Relaxed structures: BaGa2H2

In BaGa2H2, one Ga atom in 12 was replaced by Al or Si. All runs used one cell of 30 atoms, in which the atoms and the lattice relaxed.

Al substituting for Ga in BaGa2H2 (P-3m1), 1 in 12, relaxed in r2SCAN (VASP):
{"group": "P31m", "cell": {"a": 7.83, "c": 9.922}, "sites": [["Al", "1a", 0, 0, 0.2321], ["Ba", "3c", 0, 0.6653, 0.9994], ["Ba", "3c", 0, 0.6656, 0.5007], ["Ga", "1a", 0, 0, 0.7323], ["Ga", "2b", "1/3", "2/3", 0.2353], ["Ga", "2b", "1/3", "2/3", 0.7345], ["Ga", "3c", 0, 0.333, 0.7655], ["Ga", "3c", 0, 0.3343, 0.2668], ["H", "1a", 0, 0, 0.0624], ["H", "1a", 0, 0, 0.5631], ["H", "2b", "1/3", "2/3", 0.0663], ["H", "2b", "1/3", "2/3", 0.5658], ["H", "3c", 0, 0.3321, 0.9343], ["H", "3c", 0, 0.3334, 0.4354]]}

Al substituting for Ga in BaGa2H2 (P-3m1), 1 in 12, relaxed in PBEsol (GPAW):
{"group": "P31m", "cell": {"a": 7.815, "c": 9.584}, "sites": [["Al", "1a", 0, 0, 0.2343], ["Ba", "3c", 0, 0.6658, 0.9996], ["Ba", "3c", 0, 0.6659, 0.5006], ["Ga", "1a", 0, 0, 0.7343], ["Ga", "2b", "1/3", "2/3", 0.2367], ["Ga", "2b", "1/3", "2/3", 0.7361], ["Ga", "3c", 0, 0.3332, 0.7636], ["Ga", "3c", 0, 0.335, 0.2646], ["H", "1a", 0, 0, 0.0559], ["H", "1a", 0, 0, 0.5529], ["H", "2b", "1/3", "2/3", 0.056], ["H", "2b", "1/3", "2/3", 0.5556], ["H", "3c", 0, 0.3324, 0.9442], ["H", "3c", 0, 0.3337, 0.4452]]}

Si substituting for Ga in BaGa2H2 (P-3m1), 1 in 12, relaxed in r2SCAN (VASP) (doubtful):
{"group": "P31m", "cell": {"a": 7.779, "c": 9.928}, "sites": [["Ba", "3c", 0, 0.6638, 0.9957], ["Ba", "3c", 0, 0.6648, 0.5034], ["Ga", "1a", 0, 0, 0.7354], ["Ga", "2b", "1/3", "2/3", 0.2325], ["Ga", "2b", "1/3", "2/3", 0.7365], ["Ga", "3c", 0, 0.3312, 0.2633], ["Ga", "3c", 0, 0.3324, 0.7643], ["H", "1a", 0, 0, 0.0817], ["H", "1a", 0, 0, 0.5656], ["H", "2b", "1/3", "2/3", 0.0635], ["H", "2b", "1/3", "2/3", 0.5668], ["H", "3c", 0, 0.3293, 0.4323], ["H", "3c", 0, 0.332, 0.9343], ["Si", "1a", 0, 0, 0.2385]]}

Si substituting for Ga in BaGa2H2 (P-3m1), 1 in 12, relaxed in PBEsol (GPAW):
{"group": "P31m", "cell": {"a": 7.766, "c": 9.594}, "sites": [["Ba", "3c", 0, 0.6641, 0.9966], ["Ba", "3c", 0, 0.665, 0.5024], ["Ga", "1a", 0, 0, 0.7365], ["Ga", "2b", "1/3", "2/3", 0.2344], ["Ga", "2b", "1/3", "2/3", 0.7379], ["Ga", "3c", 0, 0.3316, 0.2615], ["Ga", "3c", 0, 0.3325, 0.7625], ["H", "1a", 0, 0, 0.075], ["H", "1a", 0, 0, 0.555], ["H", "2b", "1/3", "2/3", 0.0536], ["H", "2b", "1/3", "2/3", 0.5564], ["H", "3c", 0, 0.33, 0.4423], ["H", "3c", 0, 0.3323, 0.9443], ["Si", "1a", 0, 0, 0.24]]}
